Crystal record: NaAsCO (R3m)

NaAsCO was modelled from NaNCO (R3m) by replacing N by As.

VASP relaxed the cell in r2SCAN, with PBE PAW potentials (C, O, Na_pv, As), a 520 eV cutoff, Gaussian smearing of 0.02 eV. That geometry also served for the hybrid PBE0 (VASP). A copy was also relaxed with PBEsol (Quantum ESPRESSO).

Computing times, on virtual CPUs of a shared server
Method | k-points | One run
r2SCAN (VASP) | 9×9×9 | not given
r2SCAN (GPAW) | 9×9×9 | 3.7 min on 8 CPUs
PBEsol (Quantum ESPRESSO) | 9×9×9 | not given
MS2 (GPAW) | 9×9×9 | 7.3 min on 8 CPUs
PBE0 (VASP) | 5×5×5 | not given
One run is the wall time to compute the 4-atom cell from scratch, at fixed geometry with those k-points, plus any analysis of its bands, orbitals and charges, which differs between methods.

An atom moved by 0.8 Å as the cell relaxed, so its bonds may not be those that it was built with. The cell's proportions changed by 30% as it relaxed. A machine-learned potential finds that this structure, once disturbed, distorts and gains at least 66 meV per atom. The formation energy's elemental references include diamond-cubic C.

Property | r2SCAN | PBE0 | PBEsol
Band gap (eV) | 3.23 | 4.34 | 2.80
Formation energy (eV/atom) | −0.465 | n/a | −0.336
Volume per atom (Å³) | 29.03 | n/a | 30.07
Harmonic-mean electron mass (m_e) | 0.672 | n/a | 0.634

In r2SCAN the gap is indirect; the valence edge is mainly As p and O p; the conduction edge is mainly As s and Na s. In GPAW, r2SCAN gives a volume per atom of 29.88 Å³. The machine-learned potential SevenNet-0 disagrees on the volume per atom, giving 36.40 Å³. LDA in the program GPAW disagrees on the volume per atom, giving 25.66 Å³.

At 0 K, PBEsol finds a vibration that is very soft or unstable.

The crystal is trigonal (R3m). Its primitive cell in fractional coordinates:
a, b, c = 5.043, 5.043, 6.023 Å; α, β, γ = 114.75°, 90°, 120°
C 0.9982 0.9964 0.9946
As 0.1092 0.2184 0.3276
O 0.9233 0.8465 0.7698
Na 0.4593 0.9187 0.378